Tetragonal Ca3LiAu2 from first principles

This crystal was derived from Ca3PdAu2 (P4/mmm) by replacing Pd by Li.

We optimised the atoms and lattice with plane-wave r2SCAN, keeping the symmetry. For comparison we relaxed it with the hybrid HSE06.

Computing times, on virtual CPUs of a shared AMD EPYC server
Method | k-points | One run
r2SCAN | 11×11×4 | 44 s on 1 CPU
r2SCAN+SOC | 11×11×4 | 64 s on 2 CPUs
HSE06 | 9×9×3 | 38 s on 4 CPUs
One run is the wall time to compute the 6-atom cell from scratch, at fixed geometry with those k-points, plus any analysis of its bands, orbitals and charges, which differs between methods.

The plasma energy is the unscreened one, from the bands' slopes on the Fermi surface, which was sampled on a fine grid of its own, and not on the k-mesh. It is not the plasmon's energy, which is shifted by transitions between bands. Among metals that have been measured, Drude fits to optical data mostly come within 10% of such values for simple and noble metals. They are up to about 40% lower for transition metals and their compounds, and lower still for strongly correlated ones. The mean over directions is a root mean square. Spin-orbit coupling can matter with Au: in tests on metals with 5d elements, it lowered the plasma energy by 5% typically and 17% at most. The resistivity is only the part that phonons cause in a perfect, ordered crystal, by the Boltzmann equation with harmonic phonons and no thermal expansion. In tests, half of 74 compounds measured 1.1 to 2 times r2SCAN's value, or 1.2 to 2.1 times PBEsol's, in part from their defects. A quarter measured more, carbides often several times as much, and a few about a third less than was computed. Spin-orbit coupling is left out, and can matter with Au: in tests with Ta, W, Re, Ir and Pt, leaving it out put the resistivity 4 to 36% low. The mean over directions is the inverse of the mean conductivity, and is near a polycrystal's value. HSE06 tends to make a metal's bands too wide and its moments too large, so a GGA is often nearer to measurement.

The crystal is tetragonal (P4/mmm). Its primitive cell in extended XYZ format, in Å:
6
Lattice="3.6592 0 0 0 3.6592 0 0 0 11.6526" pbc="T T T"
Ca 0 0 0
Ca 0 0 3.489
Ca 0 0 8.164
Li 1.83 1.83 5.826
Au 1.83 1.83 1.835
Au 1.83 1.83 9.817

Property | r2SCAN | HSE06
Formation energy (eV/atom) | −0.562 | −0.484
Volume per atom (Å³) | 26.00 | 26.72
Resistivity from phonons at 300 K (mean over directions), in μΩ cm | 15.0 | n/a
Drude plasma energy (mean over directions), in eV | 5.28 | n/a

It has no band gap in r2SCAN. It has none in HSE06 either.

At 0 K, r2SCAN finds no imaginary vibration in a supercell of 192 atoms.